Relaxed structures: V6GaSi

In V6GaSi, one Si atom in 4 was replaced by Ge or As. All runs used one cell of 32 atoms, in which the atoms and the lattice relaxed.

V6GaSi (Pm-3), spin-polarized, relaxed in PBE (VASP):
{"group": "Pm-3", "cell": {"a": 4.744}, "sites": [["Ga", "1a", 0, 0, 0], ["Si", "1b", 0.5, 0.5, 0.5], ["V", "6g", 0, 0.2575, 0.5]]}

Ge substituting for Si in V6GaSi (Pm-3), 1 in 4, spin-polarized, relaxed in PBE (VASP):
{"group": "Im-3", "cell": {"a": 9.505}, "sites": [["Ga", "8c", 0.25, 0.25, 0.25], ["Ge", "2a", 0, 0, 0], ["Si", "6b", 0, 0, 0.5], ["V", "24g", 0, 0.2494, 0.3783], ["V", "24g", 0, 0.2546, 0.1218]]}

As substituting for Si in V6GaSi (Pm-3), 1 in 4, spin-polarized, relaxed in PBE (VASP):
{"group": "Im-3", "cell": {"a": 9.498}, "sites": [["As", "2a", 0, 0, 0], ["Ga", "8c", 0.25, 0.25, 0.25], ["Si", "6b", 0, 0, 0.5], ["V", "24g", 0, 0.2501, 0.3789], ["V", "24g", 0, 0.2531, 0.1221]]}
